Relaxed structures: InSb2Se

A second layer was laid on a sheet of InSb2Se, in different stackings. The atoms and the in-plane lattice relaxed, and the threefold axis kept the layers from sliding.

A sheet of InSb2Se, relaxed in r2SCAN+D3(BJ) (our DFT code):
4
Lattice="4.0546 0 0 -2.0273 3.5114 0 0 0 18.3888" pbc="T T F"
Sb 2.027 1.17 6.533
Sb 0 0 8.195
In 0 2.341 10.517
Se 2.027 1.17 11.792

A sheet of InSb2Se, relaxed in rVV10 (our DFT code):
4
Lattice="4.1427 0 0 -2.0714 3.5877 0 0 0 18.3888" pbc="T T F"
Sb 2.071 1.196 6.459
Sb 0 0 8.141
In 0 2.392 10.564
Se 2.071 1.196 11.872

A sheet of InSb2Se, relaxed in r2SCAN+D4 (VASP):
4
Lattice="4.0593 0 0 -2.0296 3.5154 0 0 0 18.3888" pbc="T T F"
Sb 2.03 1.172 6.527
Sb 0 0 8.195
In 0 2.344 10.519
Se 2.03 1.172 11.795

A sheet of InSb2Se, relaxed in LDA (CP2K):
4
Lattice="4.0114 0 0 -2.0057 3.474 0 0 0 18.3888" pbc="T T F"
Sb 2.006 1.158 6.562
Sb 0 0 8.225
In 0 2.316 10.482
Se 2.006 1.158 11.767

A sheet of InSb2Se, two layers, parallel, Sb over In, relaxed in r2SCAN+D3(BJ) (our DFT code):
8
Lattice="4.0545 0 0 -2.0273 3.5113 0 0 0 26.5053" pbc="T T F"
Sb 0 0 6.572
Sb 0 2.341 8.236
In 2.027 1.17 10.517
Se 0 0 11.859
Sb 2.027 1.17 14.67
Sb 0 0 16.346
In 0 2.341 18.657
Se 2.027 1.17 19.937

A sheet of InSb2Se, two layers, parallel, Sb over In, relaxed in rVV10 (our DFT code):
8
Lattice="4.1492 0 0 -2.0746 3.5933 0 0 0 26.5053" pbc="T T F"
Sb 0 0 6.445
Sb 0 2.396 8.124
In 2.075 1.198 10.522
Se 0 0 11.917
Sb 2.075 1.198 14.64
Sb 0 0 16.341
In 0 2.396 18.747
Se 2.075 1.198 20.057

A sheet of InSb2Se, two layers, parallel, Sb over In, relaxed in LDA (CP2K):
8
Lattice="4.017 0 0 -2.0085 3.4788 0 0 0 26.5053" pbc="T T F"
Sb 0 0 6.701
Sb 0 2.319 8.365
In 2.009 1.16 10.596
Se 0 0 11.96
Sb 2.009 1.16 14.583
Sb 0 0 16.269
In 0 2.319 18.516
Se 2.009 1.16 19.803

A sheet of InSb2Se, two layers, parallel, Sb over Sb, relaxed in r2SCAN+D3(BJ) (our DFT code):
8
Lattice="4.0778 0 0 -2.0389 3.5314 0 0 0 26.5053" pbc="T T F"
Sb 0 0 6.719
Sb 0 2.354 8.371
In 2.039 1.177 10.643
Se 0 0 12
Sb 0 2.354 14.554
Sb 2.039 1.177 16.208
In 0 0 18.513
Se 0 2.354 19.783

A sheet of InSb2Se, two layers, parallel, Sb over Sb, relaxed in rVV10 (our DFT code):
8
Lattice="4.1835 0 0 -2.0918 3.6231 0 0 0 26.5053" pbc="T T F"
Sb 0 0 6.626
Sb 0 2.415 8.286
In 2.092 1.208 10.678
Se 0 0 12.1
Sb 0 2.415 14.504
Sb 2.092 1.208 16.178
In 0 0 18.562
Se 0 2.415 19.858

A sheet of InSb2Se, two layers, parallel, Sb over Sb, relaxed in LDA (CP2K):
8
Lattice="4.0533 0 0 -2.0266 3.5102 0 0 0 26.5053" pbc="T T F"
Sb 0 0 6.901
Sb 0 2.34 8.546
In 2.027 1.17 10.757
Se 0 0 12.146
Sb 0 2.34 14.437
Sb 2.027 1.17 16.091
In 0 0 18.322
Se 0 2.34 19.593

A sheet of InSb2Se, two layers, parallel, Sb over Se, relaxed in r2SCAN+D3(BJ) (our DFT code):
8
Lattice="4.054 0 0 -2.027 3.5109 0 0 0 27.2053" pbc="T T F"
Sb 0 0 6.602
Sb 0 2.341 8.265
In 2.027 1.17 10.558
Se 0 0 11.881
Sb 0 0 15.352
Sb 0 2.341 17.029
In 2.027 1.17 19.314
Se 0 0 20.593

A sheet of InSb2Se, two layers, parallel, Sb over Se, relaxed in rVV10 (our DFT code):
8
Lattice="4.1571 0 0 -2.0786 3.6002 0 0 0 27.2053" pbc="T T F"
Sb 0 0 6.538
Sb 0 2.4 8.212
In 2.079 1.2 10.621
Se 0 0 11.999
Sb 0 0 15.275
Sb 0 2.4 16.971
In 2.079 1.2 19.336
Se 0 0 20.641

A sheet of InSb2Se, two layers, parallel, Sb over Se, relaxed in LDA (CP2K):
8
Lattice="4.0204 0 0 -2.0102 3.4817 0 0 0 27.2053" pbc="T T F"
Sb 0 0 6.742
Sb 0 2.321 8.403
In 2.01 1.161 10.642
Se 0 0 11.978
Sb 0 0 15.266
Sb 0 2.321 16.945
In 2.01 1.161 19.168
Se 0 0 20.451

A sheet of InSb2Se, two layers, turned 180°, Sb over Se, relaxed in r2SCAN+D3(BJ) (our DFT code):
8
Lattice="4.0545 0 0 -2.0273 3.5113 0 0 0 27.2053" pbc="T T F"
Sb 0 0 6.62
Sb 0 2.341 8.283
In 2.027 1.17 10.576
Se 0 0 11.902
Sb 0 0 15.33
Sb 2.027 1.17 17.003
In 0 2.341 19.299
Se 0 0 20.58

A sheet of InSb2Se, two layers, turned 180°, Sb over Se, relaxed in rVV10 (our DFT code):
8
Lattice="4.1594 0 0 -2.0797 3.6022 0 0 0 27.2053" pbc="T T F"
Sb 0 0 6.551
Sb 0 2.401 8.224
In 2.08 1.201 10.638
Se 0 0 12.017
Sb 0 0 15.257
Sb 2.08 1.201 16.948
In 0 2.401 19.326
Se 0 0 20.633

A sheet of InSb2Se, two layers, turned 180°, Sb over Se, relaxed in r2SCAN+D4 (VASP):
8
Lattice="4.0606 0 0 -2.0303 3.5166 0 0 0 27.2053" pbc="T T F"
Sb 0 0 6.592
Sb 0 2.344 8.263
In 2.03 1.172 10.561
Se 0 0 11.887
Sb 0 0 15.342
Sb 2.03 1.172 17.022
In 0 2.344 19.323
Se 0 0 20.604

A sheet of InSb2Se, two layers, turned 180°, Sb over Se, relaxed in LDA (CP2K):
8
Lattice="4.0219 0 0 -2.011 3.4831 0 0 0 27.2053" pbc="T T F"
Sb 0 0 6.753
Sb 0 2.322 8.413
In 2.011 1.161 10.654
Se 0 0 11.99
Sb 0 0 15.253
Sb 2.011 1.161 16.927
In 0 2.322 19.159
Se 0 0 20.444
